Relaxed structures: WMoN2

Biaxial strain was applied to WMoN2 in the (0001) plane. Positive strain is tensile. The atoms and the rest of the lattice relaxed, so that the only stress is the imposed one.

WMoN2 (P3m1), -0.8% biaxial strain in the (0001) plane, relaxed in PBE (Quantum ESPRESSO):
{"group": "P3m1", "cell": {"a": 2.835, "c": 11.56}, "sites": [["Mo", "1a", 0, 0, 0.7516], ["Mo", "1a", 0, 0, 0.9976], ["N", "1b", "1/3", "2/3", 0.6291], ["N", "1b", "1/3", "2/3", 0.8719], ["N", "1c", "2/3", "1/3", 0.1305], ["N", "1c", "2/3", "1/3", 0.3687], ["W", "1a", 0, 0, 0.2485], ["W", "1a", 0, 0, 0.502]]}

WMoN2 (P3m1), -0.8% biaxial strain in the (0001) plane, relaxed in r2SCAN (VASP):
{"group": "P3m1", "cell": {"a": 2.825, "c": 11.572}, "sites": [["Mo", "1a", 0, 0, 0.7514], ["Mo", "1a", 0, 0, 0.9977], ["N", "1b", "1/3", "2/3", 0.6293], ["N", "1b", "1/3", "2/3", 0.8711], ["N", "1c", "2/3", "1/3", 0.1317], ["N", "1c", "2/3", "1/3", 0.3678], ["W", "1a", 0, 0, 0.2488], ["W", "1a", 0, 0, 0.5021]]}

WMoN2 (P3m1), -1.6% biaxial strain in the (0001) plane, relaxed in PBE (Quantum ESPRESSO):
{"group": "P3m1", "cell": {"a": 2.812, "c": 11.613}, "sites": [["Mo", "1a", 0, 0, 0.7516], ["Mo", "1a", 0, 0, 0.9977], ["N", "1b", "1/3", "2/3", 0.6292], ["N", "1b", "1/3", "2/3", 0.8719], ["N", "1c", "2/3", "1/3", 0.1303], ["N", "1c", "2/3", "1/3", 0.3687], ["W", "1a", 0, 0, 0.2486], ["W", "1a", 0, 0, 0.502]]}

WMoN2 (P3m1), -1.6% biaxial strain in the (0001) plane, relaxed in r2SCAN (VASP):
{"group": "P3m1", "cell": {"a": 2.802, "c": 11.624}, "sites": [["Mo", "1a", 0, 0, 0.7514], ["Mo", "1a", 0, 0, 0.9978], ["N", "1b", "1/3", "2/3", 0.6294], ["N", "1b", "1/3", "2/3", 0.8711], ["N", "1c", "2/3", "1/3", 0.1316], ["N", "1c", "2/3", "1/3", 0.3679], ["W", "1a", 0, 0, 0.2488], ["W", "1a", 0, 0, 0.502]]}

WMoN2 (P3m1), -2.4% biaxial strain in the (0001) plane, relaxed in PBE (Quantum ESPRESSO):
{"group": "P3m1", "cell": {"a": 2.789, "c": 11.666}, "sites": [["Mo", "1a", 0, 0, 0.7515], ["Mo", "1a", 0, 0, 0.9978], ["N", "1b", "1/3", "2/3", 0.6292], ["N", "1b", "1/3", "2/3", 0.8719], ["N", "1c", "2/3", "1/3", 0.1302], ["N", "1c", "2/3", "1/3", 0.3688], ["W", "1a", 0, 0, 0.2486], ["W", "1a", 0, 0, 0.5019]]}

WMoN2 (P3m1), -2.4% biaxial strain in the (0001) plane, relaxed in r2SCAN (VASP):
{"group": "P3m1", "cell": {"a": 2.779, "c": 11.674}, "sites": [["Mo", "1a", 0, 0, 0.7513], ["Mo", "1a", 0, 0, 0.9979], ["N", "1b", "1/3", "2/3", 0.6294], ["N", "1b", "1/3", "2/3", 0.8712], ["N", "1c", "2/3", "1/3", 0.1315], ["N", "1c", "2/3", "1/3", 0.368], ["W", "1a", 0, 0, 0.2489], ["W", "1a", 0, 0, 0.5019]]}

WMoN2 (P3m1), -2.4% biaxial strain in the (0001) plane, other dimensions held, relaxed in PBE (Quantum ESPRESSO):
{"group": "P3m1", "cell": {"a": 2.789, "c": 11.51}, "sites": [["Mo", "1a", 0, 0, 0.7516], ["Mo", "1a", 0, 0, 0.998], ["N", "1b", "1/3", "2/3", 0.6293], ["N", "1b", "1/3", "2/3", 0.872], ["N", "1c", "2/3", "1/3", 0.1296], ["N", "1c", "2/3", "1/3", 0.3693], ["W", "1a", 0, 0, 0.2485], ["W", "1a", 0, 0, 0.5018]]}

WMoN2 (P3m1), -2.4% biaxial strain in the (0001) plane, other dimensions held, relaxed in r2SCAN (VASP):
{"group": "P3m1", "cell": {"a": 2.779, "c": 11.524}, "sites": [["Mo", "1a", 0, 0, 0.7514], ["Mo", "1a", 0, 0, 0.9981], ["N", "1b", "1/3", "2/3", 0.6294], ["N", "1b", "1/3", "2/3", 0.8713], ["N", "1c", "2/3", "1/3", 0.1309], ["N", "1c", "2/3", "1/3", 0.3685], ["W", "1a", 0, 0, 0.2488], ["W", "1a", 0, 0, 0.5017]]}
